Magnetic moments of PrDy2CrS6 (Cmc21)

The starting structure is that of Dy3GaS6 (Cmc21), with the Dy on one of its sites replaced by Pr, and Ga replaced by Cr.

VASP relaxed the atoms and the lattice in PBE, with PBE PAW potentials (S, Cr_pv, Pr_3, Dy_3), a 520 eV cutoff, Gaussian smearing of 0.05 eV and 3×3×4 k-points along the computed cell's own vectors. The spins are collinear and spin–orbit coupling is left out, so no moment has an orbital part. An atom's moment is the part within a sphere round it, so the atoms' moments needn't add up to the cell's. In a test, such moments on V to Ni lay typically 0.2 to 0.4 μB from measured ordered moments. In a test, a search of spin orders like the one below ended with antiparallel spins for three in four known antiferromagnets, and with parallel ones for seven in eight ferromagnets.

Computing times, on virtual CPUs of a shared Intel Xeon server
Method | k-points | Work | Runs | Total CPU time
PBE (VASP) | 3×3×4 | 1 cell of 20 atoms, relaxed | 3 | 84 min
A total includes any relaxation, mostly from another method's geometry, and further runs for band edges, spin states, other properties or references, whose cells and meshes can differ.

The 4f electrons of Pr are frozen in the core, as in Pr³⁺, so no computed moment includes theirs. By Hund's rules the free ion has 3.2 μB, from spin and orbit together, and a crystal's field can lower that. The 4f electrons of Dy are frozen in the core, as in Dy³⁺, so no computed moment includes theirs. By Hund's rules the free ion has 10 μB, from spin and orbit together, and a crystal's field can lower that. The PBE formation energy is against the pure elements, each relaxed by the same method. It includes the fitted corrections of Wang et al. (2021) that the Materials Project uses: −0.503 eV for each S. In a test on known compounds, such values lay typically 0.05 eV per atom from measured enthalpies, and over 0.18 in one case of ten. It doesn't show whether the crystal is stable against other compounds.

The crystal is orthorhombic (Cmc21). Its 20-atom cell in fractional coordinates:
a, b, c = 8.555, 8.555, 6.643 Å; α, β, γ = 90°, 90°, 102.52°
S 0.0913 0.5804 0.5783
S 0.4196 0.9087 0.5783
S 0.9087 0.4196 0.0783
S 0.5804 0.0913 0.0783
S 0.6908 0.6463 0.5636
S 0.3537 0.3092 0.5636
S 0.3092 0.3537 0.0636
S 0.6463 0.6908 0.0636
S 0.7836 0.2164 0.5864
S 0.2164 0.7836 0.0864
S 0.0381 0.9619 0.5636
S 0.9619 0.0381 0.0636
Cr 0.8128 0.1872 0.2404
Cr 0.1872 0.8128 0.7404
Pr 0.6047 0.3953 0.8554
Pr 0.3953 0.6047 0.3554
Dy 0.0817 0.2855 0.7777
Dy 0.7145 0.9183 0.7777
Dy 0.9183 0.7145 0.2777
Dy 0.2855 0.0817 0.2777

Spin moments in μB, without the 4f electrons of Pr and Dy, in the same order of atoms:
PBE: −0.03 −0.03 −0.03 −0.03 0.00 0.00 0.00 0.00 −0.03 −0.03 −0.02 −0.02 2.72 2.72 0.01 0.01 0.05 0.05 0.05 0.05

Property | Method and value
Net spin moment of the 20-atom cell, without the 4f electrons of Pr and Dy | PBE gives 6.00 μB
Formation energy | PBE gives −1.930 eV/atom
Volume | PBE gives 23.73 Å³ per atom

In PBE the state given has parallel spins, and no gap or one of under 0.1 eV. Its spins started with sizes of 4 μB on Cr. The crystal was first relaxed from a start with parallel spins, and one other pattern of signs was then tried at that geometry. The first state is the one given. The other had antiparallel spins that cancel, and lay 2 meV per atom of Cr above it. So small a difference leaves the true order open. The relaxation kept the symmetry of the atoms and their starting spins. Any distortions of under 0.02 Å were then averaged out.